Magnetic moments of NbVCo (Amm2)

The starting structure is Materials Project mp-1220522.

Method
VASP relaxed the atoms and the lattice in PBE, with PBE PAW potentials (V_pv, Co, Nb_pv), a 520 eV cutoff, Gaussian smearing of 0.1 eV and 3×6×6 k-points along the computed cell's own vectors. The spins are collinear and spin–orbit coupling is left out, so no moment has an orbital part. An atom's moment is the part within a sphere round it, so the atoms' moments needn't add up to the cell's.

Computing times, on virtual CPUs of a shared server
Method | k-points | Work | Runs | Total CPU time
PBE (VASP) | 3×6×6 | 1 cell of 12 atoms, relaxed | 6 | 9.5 h
A total includes any relaxation, mostly from another method's geometry, and further runs for band edges, spin states, other properties or references, whose cells and meshes can differ.

The PBE formation energy is against the pure elements, each relaxed by the same method, and has no fitted corrections. In a test on known compounds, such values lay typically 0.05 eV per atom from measured enthalpies, and over 0.18 in one case of ten. It doesn't show whether the crystal is stable against other compounds.

Results
Net spin moment of the 12-atom cell: PBE gives 0.00 μB
Formation energy: PBE gives −0.166 eV/atom
Volume: PBE gives 13.96 Å³ per atom

In PBE the state given has no atom with a moment of 0.1 μB or more, and no gap or one of under 0.1 eV. Its spins started with sizes of 2.5 μB on V and 2.5 μB on Co. The crystal was first relaxed from a start with parallel spins, and two other patterns of signs were then tried at that geometry. Both ended with much the same moments as the first. An order that wasn't tried may lie lower. The relaxation kept the symmetry of the atoms and their starting spins. Any distortions of under 0.02 Å were then averaged out.

Structure
The crystal is orthorhombic, Amm2 (No. 38), with a = 8.088 Å, b = 4.944 Å, c = 8.381 Å. These and the sites are of the conventional cell, and the computed one has 12 atoms.

Element | Site | Position | Spin moment in PBE (μB)
V | 2b | 1/2, 0, 0.1561 | 0.00
V | 4d | 0, 0.2514, 0.0888 | 0.00
V | 2a | 0, 0, 0.8326 | 0.00
Co | 4c | 0.2561, 0, 0.0009 | 0.00
Co | 4e | 1/2, 0.2451, 0.4036 | 0.00
Nb | 4c | 0.3155, 0, 0.6719 | 0.00
Nb | 4c | 0.1960, 0, 0.3407 | 0.00